Computed properties of PbLaZnNbO6 (R3)

This crystal was modelled from BaLaZnNbO6 (P1) by replacing Ba by Pb.

PBEsol: plane-wave DFT (GPAW), gave the structure
HSE06: hybrid DFT (VASP), at the PBEsol geometry
MACE-MPA-0: machine-learned potential, relaxed for itself
r2SCAN: meta-GGA DFT (VASP), relaxed for itself

Computing times, on virtual CPUs of a shared Intel Xeon server
Method | k-points | One run
PBEsol (GPAW) | 6×6×6 | 11 min on 8 CPUs
r2SCAN (VASP) | 6×6×6 | not given
TASK (VASP) | 6×6×6 | not given
r2SCAN0 (VASP) | 4×3×3 | not given
HSE06 (VASP) | 4×3×3 | not given
MACE-MPA-0 | n/a | under 1 s on 1 CPU
One run is the wall time to compute the 10-atom cell from scratch, at fixed geometry with those k-points, plus any analysis of its bands, orbitals and charges, which differs between methods.

Spin-orbit coupling is left out of the properties listed below, though the crystal holds Pb.

The crystal is trigonal, R3 (No. 146, hexagonal axes), with a = 5.681 Å, c = 13.811 Å. Its sites are O 9b (0.1129, 0.3311, 0.3245), 9b (0.3089, 0.2377, 0.1597); Zn 3a (0, 0, 0.7583); Nb 3a (0, 0, 0.2545); Pb 3a (0, 0, 0.0190); La 3a (0, 0, 0.5158). La has 6 O at 2.39 to 2.58 Å; Nb has 6 O at 1.92 to 2.06 Å; Zn has 6 O at 2.05 to 2.18 Å.

At 0 K, MACE-MPA-0 finds no imaginary vibration in a supercell of 80 atoms.

Property | Method and value
Band gap (eV) | PBEsol gives 3.08, HSE06 gives 4.32, r2SCAN gives 3.53
Formation energy (eV/atom) | PBEsol gives −2.396, MACE-MPA-0 gives −2.438
Volume per atom (Å³) | PBEsol gives 12.87, MACE-MPA-0 gives 13.73, r2SCAN gives 13.09
Bulk modulus (GPa) | MACE-MPA-0 gives 94

In PBEsol the gap is indirect; the valence edge is mainly O p and Pb s; the conduction edge is mainly Nb d.